Relaxed structures: BiSb3Te6

The outermost plane of Te on both faces of a (010) film of BiSb3Te6 was replaced by S or Se. The film has 40 atoms in its cell. They relaxed, at the in-plane lattice that an earlier step gave it.

A (010) film of BiSb3Te6, about 8 Å thick (on the ordered crystal's own axes), relaxed in PBEsol:
40
Lattice="13.0569 -0.0028 0 -3.9089 11.942 0 0 0 19.3904" pbc="T T F"
Te 3.21 11.436 5.829
Te 4.135 2.723 6.172
Te 3.589 7.022 6.258
Sb -1.482 4.558 6.482
Te 0.156 8.763 6.581
Te 9.839 6.827 6.756
Te 0.778 1.912 6.99
Sb 6.373 7.05 7.002
Sb -1.122 11.623 7.084
Bi 6.359 1.607 7.661
Te 9.694 2.839 7.674
Bi 2.785 9.4 7.849
Sb 11.595 0.716 8.181
Sb 3.405 4.622 8.303
Te -3.162 10.247 8.6
Te 0.01 5.091 8.791
Sb -1.41 7.726 8.793
Te 6.012 9.204 8.771
Te 6.234 4.949 8.914
Te 0.675 11.808 9.318
Te 8.473 0.131 10.073
Te 2.914 6.99 10.477
Te 3.136 2.735 10.619
Sb 10.558 4.213 10.597
Te 9.138 6.848 10.599
Te 12.31 1.692 10.791
Sb 5.743 7.317 11.087
Sb -2.447 11.223 11.209
Bi 6.363 2.539 11.541
Te -0.546 9.1 11.716
Bi 2.789 10.332 11.729
Sb 10.27 0.316 12.306
Sb 2.775 4.889 12.388
Te 8.37 10.027 12.4
Te -0.691 5.112 12.634
Te 8.992 3.176 12.809
Sb 10.63 7.381 12.909
Te 5.559 4.917 13.132
Te 5.013 9.217 13.219
Te 5.938 0.503 13.562

A (010) film of BiSb3Te6, about 8 Å thick (on the ordered crystal's own axes), with S for the outermost Te, relaxed in PBEsol:
40
Lattice="13.0569 -0.0028 0 -3.9089 11.942 0 0 0 20.7306" pbc="T T F"
S 3.131 11.418 6.844
Te 4.186 2.648 6.855
Te 3.566 7.076 6.946
Sb -1.493 4.591 7.154
Te 0.167 8.766 7.213
Te 9.845 6.858 7.408
Te 0.809 1.952 7.686
Sb 6.341 7.056 7.673
Sb -1.153 11.655 7.73
Bi 6.405 1.458 8.334
Te 9.699 2.852 8.351
Bi 2.74 9.483 8.513
Sb 11.619 0.746 8.864
Sb 3.423 4.587 8.969
Te -3.186 10.246 9.252
Sb -1.406 7.752 9.446
Te -0.02 5.104 9.483
Te 6.014 9.204 9.452
Te 6.226 4.963 9.603
Te 0.606 11.795 9.995
Te 8.542 0.144 10.736
Te 2.922 6.976 11.128
Te 9.168 6.835 11.248
Te 3.134 2.735 11.279
Sb 10.554 4.187 11.285
Te 12.334 1.694 11.479
Sb 5.725 7.352 11.761
Sb -2.471 11.193 11.867
Bi 6.408 2.457 12.218
Te -0.551 9.087 12.38
Bi 2.743 10.481 12.397
Sb 10.301 0.284 13
Te 8.339 9.987 13.044
Sb 2.807 4.883 13.058
Te -0.697 5.081 13.322
Te 8.981 3.174 13.518
Sb 10.641 7.348 13.577
Te 5.582 4.863 13.785
S 6.017 0.521 13.887
Te 4.962 9.291 13.876

A (010) film of BiSb3Te6, about 8 Å thick (on the ordered crystal's own axes), with Se for the outermost Te, relaxed in PBEsol:
40
Lattice="13.0569 -0.0028 0 -3.9089 11.942 0 0 0 20.7306" pbc="T T F"
Se 3.172 11.43 6.712
Te 4.17 2.678 6.849
Te 3.573 7.058 6.941
Sb -1.493 4.585 7.154
Te 0.165 8.765 7.229
Te 9.84 6.851 7.417
Te 0.802 1.941 7.682
Sb 6.352 7.052 7.672
Sb -1.139 11.645 7.74
Bi 6.39 1.519 8.336
Te 9.697 2.848 8.348
Bi 2.759 9.453 8.517
Sb 11.612 0.736 8.857
Sb 3.415 4.599 8.97
Te -3.175 10.249 9.258
Te 6.015 9.203 9.448
Te -0.012 5.1 9.477
Sb -1.408 7.745 9.453
Te 6.228 4.958 9.596
Te 0.633 11.803 9.993
Te 8.515 0.137 10.738
Te 2.92 6.981 11.135
Te 3.133 2.736 11.283
Sb 10.556 4.195 11.277
Te 9.16 6.839 11.254
Te 12.323 1.69 11.472
Sb 5.733 7.34 11.761
Sb -2.464 11.203 11.873
Bi 6.389 2.486 12.214
Te -0.549 9.091 12.382
Bi 2.758 10.42 12.394
Sb 10.287 0.294 12.991
Te 8.346 9.998 13.048
Sb 2.796 4.887 13.059
Te -0.692 5.088 13.313
Te 8.983 3.174 13.502
Sb 10.641 7.355 13.577
Te 5.575 4.881 13.79
Te 4.978 9.261 13.882
Se 5.976 0.51 14.019
